In2B2PAs3 (Pmm2)

In2B2PAs3 was modelled from In2Ga2PAs3 (Pmm2; itself made from In4PAs3 by substitution) by replacing Ga by Al, then replacing Al by B.

How was it computed?
VASP relaxed the cell in PBEsol, with PBE PAW potentials (B, P, As, In_d), a 520 eV cutoff, Gaussian smearing of 0.1 eV.

Computing times, on virtual CPUs of a shared server
Method | k-points | One run
PBEsol (VASP) | 9×4×6 | 2.9 min on 1 CPU
One run is the wall time to compute the 8-atom cell from scratch, at fixed geometry with those k-points, plus any analysis of its bands, orbitals and charges, which differs between methods.

The density of states is a broadened average over interpolated bands, and can be 20% or more from the value at the Fermi level itself. The orbitals' densities at the program's own Fermi level add up to more than the PBEsol density of states. Two such values in three are over 10% too low, and some by half. The formation energy's elemental references include orthorhombic P.

Where are the atoms?
data_In2B2PAs3
_symmetry_space_group_name_H-M 'Pmm2'
_symmetry_Int_Tables_number 25
_cell_length_a 3.662
_cell_length_b 7.432
_cell_length_c 5.702
_cell_angle_alpha 90
_cell_angle_beta 90
_cell_angle_gamma 90
loop_
_atom_site_label
_atom_site_fract_x
_atom_site_fract_y
_atom_site_fract_z
P1 0 0.5 0.691
B1 0.5 0 0.4969
B2 0.5 0.5 0.5118
As1 0.5 0.2529 0.3094
As2 0 0 0.6939
In1 0 0.2574 0.9938

What is known of its stability?
In PBEsol it is unstable against its elements.

What does the calculation predict?
Method | Formation energy (eV/atom) | Volume per atom (Å³) | Density of states at E_F (states/eV per atom)
PBEsol | 0.170 | 19.40 | 0.06

It has no band gap in PBEsol. The machine-learned potential SevenNet-l3i5 has no result, as it relaxes the crystal to another structure.